Computed properties of TiCr2B4 (Immm)

This crystal was modelled from TaCr2B4 (Immm) by replacing Ta by Ti.

How was it computed?
Structure relaxed by r2SCAN in the program VASP. Also run on that structure: RPA@r2SCAN (VASP). Relaxed separately: PBEsol (VASP) and the machine-learned potential MACE-MPA-0.

Computing times, on virtual CPUs of a shared Intel Xeon server
Method | k-points | One run
r2SCAN (VASP) | 13×13×13 | 7.1 min on 2 CPUs
PBEsol (VASP) | 13×13×13 | 2.2 min on 4 CPUs
RPA@r2SCAN (VASP) | n/a | 2.2 h on 16 CPUs
MACE-MPA-0 | n/a | under 1 s on 1 CPU
One run is the wall time to compute the 7-atom cell from scratch, at fixed geometry with those k-points, plus any analysis of its bands, orbitals and charges, which differs between methods. The RPA's time for a cell covers about twenty starts of its program, on the primitive cell and several k-meshes, which count as one run.

The properties listed below are for a state with no moment on Cr. The RPA's numerical error is about 5 meV per atom in a crystal with a clear gap and 15 in one without, or at times three times that, so it doesn't resolve smaller differences. Its formation energies count from magnetic elements whose own energies can be 0.1 to 0.2 eV per atom off. The density of states is a broadened average over interpolated bands, and can be 20% or more from the value at the Fermi level itself. A review of the runs doubts the density of states, as the average over energy may be far from the value at the Fermi level itself, and can even change the other way.

Where are the atoms?
The crystal is orthorhombic (Immm). Its primitive cell in POSCAR format:
TiCr2B4
1.0
-2.971 0 0
0 3.0255 0
1.4855 -1.5128 -6.4999
B Cr Ti
4 2 1
Direct
0.5687 0.5687 0.1373
0.4313 0.4313 0.8627
0.1406 0.6406 0.2812
0.8594 0.3594 0.7188
0.3114 0.8114 0.6227
0.6886 0.1886 0.3773
0 0 0

What does the calculation predict?
Method | Formation energy (eV/atom) | Volume per atom (Å³) | Bulk modulus (GPa) | Density of states at E_F (states/eV per atom)
r2SCAN | −0.631 | 8.35 | n/a | 0.55
PBEsol | −0.753 | 8.23 | n/a | 0.57
RPA@r2SCAN | −0.677 | n/a | n/a | n/a
MACE-MPA-0 | −0.716 | 8.43 | 290 | n/a

It has no band gap in r2SCAN, and the states at the Fermi level are mainly Cr d.

What is known of its stability?
At 0 K, MACE-MPA-0 finds no imaginary vibration in a supercell of 28 atoms.